Relaxed structures: Zr2Nb2C3

Films of Zr2Nb2C3 with (001) faces were cut to different thicknesses. Each has the bulk's composition, and bare surfaces. Indices refer to the conventional cell of the ordered crystal (C2/m). The in-plane lattice was held at the bulk's, and all atoms relaxed.

The (001) surface of Zr2Nb2C3 (C2/m), 5.3 Å film, relaxed in r2SCAN (VASP):
7
Lattice="3.2725 0 0 -1.6362 5.4843 0 0 0 16.7959" pbc="T T F"
Nb 1.636 3.133 6.612
C 0 1.838 6.983
Zr 1.636 0.203 7.621
C 1.636 4.169 8.398
Zr 0 2.65 9.175
C 1.636 1.015 9.813
Nb 1.636 5.205 10.184

The (001) surface of Zr2Nb2C3 (C2/m), 5.3 Å film, relaxed in PBEsol (GPAW):
7
Lattice="3.2416 0 0 -1.6208 5.4218 0 0 0 16.7959" pbc="T T F"
Nb 1.621 3.092 6.62
C 0 1.801 6.985
Zr 1.621 0.201 7.638
C 1.621 4.121 8.398
Zr 0 2.619 9.158
C 1.621 1.02 9.811
Nb 1.621 5.151 10.176

The (001) surface of Zr2Nb2C3 (C2/m), 10.7 Å film, relaxed in r2SCAN (VASP):
14
Lattice="3.2725 0 0 -1.6362 5.4843 0 0 0 22.1371" pbc="T T F"
Nb 1.636 3.166 6.594
C 0 1.866 6.963
Zr 1.636 0.273 7.659
C 1.636 4.2 8.338
Zr 0 2.727 9.202
C 1.636 1.116 9.744
Nb 1.636 5.258 10.278
Nb 1.636 1.763 11.859
C 0 0.422 12.393
Zr 0 4.295 12.936
C 1.636 2.821 13.799
Zr 0 1.264 14.478
C 0 5.156 15.174
Nb 1.636 3.856 15.543

The (001) surface of Zr2Nb2C3 (C2/m), 10.7 Å film, relaxed in PBEsol (GPAW):
14
Lattice="3.2416 0 0 -1.6208 5.4218 0 0 0 22.1371" pbc="T T F"
Nb 1.621 3.114 6.62
C 0 1.821 6.992
Zr 1.621 0.249 7.692
C 1.621 4.138 8.365
Zr 0 2.68 9.2
C 1.621 1.094 9.755
Nb 1.621 5.186 10.292
Nb 1.621 1.756 11.845
C 0 0.426 12.383
Zr 0 4.262 12.937
C 1.621 2.804 13.772
Zr 0 1.271 14.445
C 0 5.121 15.146
Nb 1.621 3.828 15.517

The (001) surface of Zr2Nb2C3 (C2/m), 16.0 Å film, relaxed in r2SCAN (VASP):
21
Lattice="3.2725 0 0 -1.6362 5.4843 0 0 0 27.4783" pbc="T T F"
Nb 1.636 3.184 6.575
C 0 1.883 6.937
Zr 1.636 0.291 7.633
C 1.636 4.219 8.32
Zr 0 2.743 9.175
C 1.636 1.124 9.723
Nb 1.636 5.281 10.262
Nb 1.636 1.799 11.836
C 0 0.461 12.371
Zr 0 4.354 12.995
C 1.636 2.853 13.739
Zr 0 1.353 14.484
C 0 5.246 15.107
Nb 1.636 3.907 15.642
Nb 1.636 0.425 17.217
C 1.636 4.582 17.756
Zr 0 2.963 18.303
C 1.636 1.487 19.158
Zr 1.636 5.415 19.845
C 0 3.824 20.541
Nb 1.636 2.522 20.903

The (001) surface of Zr2Nb2C3 (C2/m), 16.0 Å film, relaxed in PBEsol (GPAW):
21
Lattice="3.2416 0 0 -1.6208 5.4218 0 0 0 27.4783" pbc="T T F"
Nb 1.621 3.113 6.622
C 0 1.819 6.988
Zr 1.621 0.249 7.689
C 1.621 4.139 8.368
Zr 0 2.679 9.195
C 1.621 1.087 9.755
Nb 1.621 5.191 10.295
Nb 1.621 1.773 11.843
C 0 0.45 12.382
Zr 0 4.301 13.007
C 1.621 2.821 13.739
Zr 0 1.341 14.471
C 0 5.191 15.096
Nb 1.621 3.868 15.635
Nb 1.621 0.45 17.183
C 1.621 4.554 17.724
Zr 0 2.962 18.283
C 1.621 1.502 19.111
Zr 1.621 5.392 19.789
C 0 3.822 20.49
Nb 1.621 2.528 20.856
